Relaxed structures: Cd4Hg2S3Se3

The amount of Ga in Cd4Hg2S3Se3 was varied, by putting it in place of one Hg atom (next to 4 S) in cells of 36 and 24 atoms. In each cell the atoms and the lattice relaxed.

Cd4Hg2S3Se3 (P3m1), relaxed in PBE (VASP):
{"group": "P3m1", "cell": {"a": 4.308, "c": 21.085}, "sites": [["Cd", "1a", 0, 0, 0.1605], ["Cd", "1b", "1/3", "2/3", 0.0016], ["Cd", "1c", "2/3", "1/3", 0.3331], ["Cd", "1c", "2/3", "1/3", 0.8292], ["Hg", "1a", 0, 0, 0.6688], ["Hg", "1b", "1/3", "2/3", 0.5066], ["S", "1a", 0, 0, 0.0388], ["S", "1a", 0, 0, 0.5454], ["S", "1c", "2/3", "1/3", 0.7075], ["Se", "1b", "1/3", "2/3", 0.3781], ["Se", "1b", "1/3", "2/3", 0.8744], ["Se", "1c", "2/3", "1/3", 0.206]]}

Ga substituting for Hg (next to 4 S) in Cd4Hg2S3Se3 (P3m1), 16.7% Ga, spin-polarized, relaxed in PBE (VASP):
{"group": "P31m", "cell": {"a": 7.461, "c": 20.973}, "sites": [["Cd", "1a", 0, 0, 0.1604], ["Cd", "2b", "1/3", "2/3", 0.1608], ["Cd", "3c", 0, 0.3342, 0.0011], ["Cd", "3c", 0, 0.6645, 0.3342], ["Cd", "3c", 0, 0.6751, 0.8276], ["Ga", "1a", 0, 0, 0.6686], ["Hg", "2b", "1/3", "2/3", 0.6682], ["Hg", "3c", 0, 0.3337, 0.5088], ["S", "1a", 0, 0, 0.0373], ["S", "1a", 0, 0, 0.5568], ["S", "2b", "1/3", "2/3", 0.0381], ["S", "2b", "1/3", "2/3", 0.5451], ["S", "3c", 0, 0.698, 0.704], ["Se", "3c", 0, 0.3307, 0.3798], ["Se", "3c", 0, 0.3398, 0.8724], ["Se", "3c", 0, 0.6667, 0.2062]]}

Ga substituting for Hg (next to 4 S) in Cd4Hg2S3Se3 (P3m1), 25% Ga, spin-polarized, relaxed in PBE (VASP):
24
Lattice="2.1548 -3.7323 0 -4.3096 0 0 0 0 -41.7796" pbc="T T T"
Se 0 0 -39.198
Cd -2.155 -1.244 -38.235
S -2.155 -1.244 -35.676
Hg 0 -2.488 -34.861
S 0 -2.488 -32.259
Hg 0 0 -31.454
Se 0 0 -28.727
Cd -2.155 -1.244 -27.793
Se -2.155 -1.244 -25.092
Cd 0 -2.488 -24.156
S 0 -2.488 -21.564
Cd 0 0 -20.816
Se 0 0 -18.103
Cd -2.155 -1.244 -17.173
S -2.155 -1.244 -14.556
Ga 0 -2.488 -14.011
S 0 -2.488 -11.623
Hg 0 0 -10.742
Se 0 0 -8.06
Cd -2.155 -1.244 -7.082
Se -2.155 -1.244 -4.42
Cd 0 -2.488 -3.442
S 0 -2.488 -0.889
Cd 0 0 -0.088
